Relaxed structures: La3NbO7

The amount of Ca in La3NbO7 was varied, by putting it in place of one La atom (4-fold site) in cells of 44 and 22 atoms. In each cell the atoms and the lattice relaxed.

La3NbO7 (Cmcm), relaxed in r2SCAN:
{"group": "Cmcm", "cell": {"a": 11.194, "b": 7.561, "c": 7.784}, "sites": [["La", "4a", 0, 0, 0], ["La", "8g", 0.2258, 0.3004, 0.25], ["Nb", "4b", 0, 0.5, 0], ["O", "4c", 0, 0.4351, 0.25], ["O", "8g", 0.1301, 0.0254, 0.25], ["O", "16h", 0.1244, 0.3149, 0.534]]}

La3NbO7 (Cmcm), relaxed in HISS:
{"group": "Cmcm", "cell": {"a": 11.123, "b": 7.563, "c": 7.759}, "sites": [["La", "4a", 0, 0, 0], ["La", "8g", 0.2266, 0.2969, 0.25], ["Nb", "4b", 0, 0.5, 0], ["O", "4c", 0, 0.4388, 0.25], ["O", "8g", 0.1305, 0.0232, 0.25], ["O", "16h", 0.1237, 0.3158, 0.5314]]}

Ca substituting for La (4-fold site) in La3NbO7 (Cmcm), 8.33% Ca, spin-polarized, relaxed in r2SCAN:
{"group": "C2/m", "cell": {"a": 17.258, "b": 11.154, "c": 7.627, "beta": 116.11}, "sites": [["Ca", "2a", 0, 0, 0], ["La", "2d", 0, 0.5, 0.5], ["La", "4i", 0.246, 0, 0.2707], ["La", "8j", 0.124, 0.2252, 0.8276], ["La", "8j", 0.1248, 0.2736, 0.3227], ["Nb", "2b", 0, 0.5, 0], ["Nb", "2c", 0, 0, 0.5], ["Nb", "4i", 0.2499, 0, 0.7498], ["O", "4i", 0.1244, 0.5, 0.1939], ["O", "4i", 0.1256, 0, 0.6926], ["O", "8j", 0.0178, 0.3754, 0.8338], ["O", "8j", 0.019, 0.1262, 0.3413], ["O", "8j", 0.1228, 0.13, 0.0978], ["O", "8j", 0.1252, 0.368, 0.6008], ["O", "8j", 0.2313, 0.37, 0.0654], ["O", "8j", 0.233, 0.1214, 0.5359]]}

Ca substituting for La (4-fold site) in La3NbO7 (Cmcm), 8.33% Ca, spin-polarized, relaxed in PBEsol:
{"group": "C2/m", "cell": {"a": 17.142, "b": 11.064, "c": 7.55, "beta": 116.02}, "sites": [["Ca", "2a", 0, 0, 0], ["La", "2d", 0, 0.5, 0.5], ["La", "4i", 0.2463, 0, 0.27], ["La", "8j", 0.1238, 0.2243, 0.8263], ["La", "8j", 0.1247, 0.2738, 0.3221], ["Nb", "2b", 0, 0.5, 0], ["Nb", "2c", 0, 0, 0.5], ["Nb", "4i", 0.2499, 0, 0.7497], ["O", "4i", 0.1244, 0.5, 0.1947], ["O", "4i", 0.1257, 0, 0.694], ["O", "8j", 0.018, 0.3749, 0.8321], ["O", "8j", 0.0192, 0.127, 0.34], ["O", "8j", 0.1231, 0.1298, 0.0978], ["O", "8j", 0.1253, 0.3686, 0.6005], ["O", "8j", 0.2309, 0.3693, 0.0637], ["O", "8j", 0.2329, 0.1218, 0.5339]]}

Ca substituting for La (4-fold site) in La3NbO7 (Cmcm), 8.33% Ca, spin-polarized, relaxed in HISS:
{"group": "C2/m", "cell": {"a": 17.216, "b": 11.087, "c": 7.674, "beta": 116.38}, "sites": [["Ca", "2a", 0, 0, 0], ["La", "2d", 0, 0.5, 0.5], ["La", "4i", 0.2446, 0, 0.273], ["La", "8j", 0.1252, 0.2279, 0.8339], ["La", "8j", 0.1259, 0.2749, 0.3262], ["Nb", "2b", 0, 0.5, 0], ["Nb", "2c", 0, 0, 0.5], ["Nb", "4i", 0.2492, 0, 0.7485], ["O", "4i", 0.1249, 0, 0.6902], ["O", "4i", 0.1249, 0.5, 0.1902], ["O", "8j", 0.0164, 0.3761, 0.8344], ["O", "8j", 0.0187, 0.1256, 0.3457], ["O", "8j", 0.1224, 0.1317, 0.1002], ["O", "8j", 0.1256, 0.3675, 0.603], ["O", "8j", 0.2328, 0.3701, 0.0705], ["O", "8j", 0.2333, 0.1204, 0.5381]]}

Ca substituting for La (4-fold site) in La3NbO7 (Cmcm), 8.33% Ca, spin-polarized, relaxed in HSE06:
{"group": "C2/m", "cell": {"a": 17.247, "b": 11.095, "c": 7.69, "beta": 116.37}, "sites": [["Ca", "2a", 0, 0, 0], ["La", "2d", 0, 0.5, 0.5], ["La", "4i", 0.2446, 0, 0.2755], ["La", "8j", 0.125, 0.2276, 0.8337], ["La", "8j", 0.1257, 0.2751, 0.3262], ["Nb", "2b", 0, 0.5, 0], ["Nb", "2c", 0, 0, 0.5], ["Nb", "4i", 0.2492, 0, 0.7486], ["O", "4i", 0.1248, 0.5, 0.1905], ["O", "4i", 0.1251, 0, 0.6899], ["O", "8j", 0.0165, 0.3756, 0.8342], ["O", "8j", 0.0185, 0.1258, 0.3444], ["O", "8j", 0.1224, 0.1317, 0.1004], ["O", "8j", 0.1254, 0.3674, 0.603], ["O", "8j", 0.2326, 0.3691, 0.0718], ["O", "8j", 0.2335, 0.1206, 0.5365]]}

Ca substituting for La (4-fold site) in La3NbO7 (Cmcm), 16.7% Ca, spin-polarized, relaxed in r2SCAN:
{"group": "C2/m", "cell": {"a": 7.6, "b": 11.118, "c": 7.741, "beta": 90.34}, "sites": [["Ca", "2a", 0, 0, 0], ["La", "2c", 0, 0, 0.5], ["La", "8j", 0.201, 0.2741, 0.752], ["Nb", "2b", 0, 0.5, 0], ["Nb", "2d", 0, 0.5, 0.5], ["O", "4i", 0.0682, 0.5, 0.7502], ["O", "8j", 0.0246, 0.1309, 0.2472], ["O", "8j", 0.1787, 0.3735, 0.0383], ["O", "8j", 0.185, 0.3755, 0.4655]]}

Ca substituting for La (4-fold site) in La3NbO7 (Cmcm), 16.7% Ca, spin-polarized, relaxed in PBEsol:
{"group": "C2/m", "cell": {"a": 7.53, "b": 11.022, "c": 7.7, "beta": 90.36}, "sites": [["Ca", "2a", 0, 0, 0], ["La", "2c", 0, 0, 0.5], ["La", "8j", 0.2008, 0.2745, 0.7524], ["Nb", "2b", 0, 0.5, 0], ["Nb", "2d", 0, 0.5, 0.5], ["O", "4i", 0.0689, 0.5, 0.7501], ["O", "8j", 0.0245, 0.1305, 0.2475], ["O", "8j", 0.1802, 0.3727, 0.0384], ["O", "8j", 0.1868, 0.375, 0.4654]]}

Ca substituting for La (4-fold site) in La3NbO7 (Cmcm), 16.7% Ca, spin-polarized, relaxed in HISS:
{"group": "C2/m", "cell": {"a": 7.622, "b": 11.045, "c": 7.716, "beta": 90.36}, "sites": [["Ca", "2a", 0, 0, 0], ["La", "2c", 0, 0, 0.5], ["La", "8j", 0.2048, 0.2734, 0.7509], ["Nb", "2b", 0, 0.5, 0], ["Nb", "2d", 0, 0.5, 0.5], ["O", "4i", 0.0647, 0.5, 0.7503], ["O", "8j", 0.0223, 0.1319, 0.2478], ["O", "8j", 0.1768, 0.3742, 0.036], ["O", "8j", 0.1833, 0.3761, 0.4679]]}

Ca substituting for La (4-fold site) in La3NbO7 (Cmcm), 16.7% Ca, spin-polarized, relaxed in HSE06:
{"group": "C2/m", "cell": {"a": 7.632, "b": 11.056, "c": 7.733, "beta": 90.38}, "sites": [["Ca", "2a", 0, 0, 0], ["La", "2c", 0, 0, 0.5], ["La", "8j", 0.205, 0.2736, 0.751], ["Nb", "2b", 0, 0.5, 0], ["Nb", "2d", 0, 0.5, 0.5], ["O", "4i", 0.0645, 0.5, 0.7503], ["O", "8j", 0.0221, 0.1319, 0.2483], ["O", "8j", 0.1777, 0.3739, 0.0358], ["O", "8j", 0.184, 0.3758, 0.468]]}
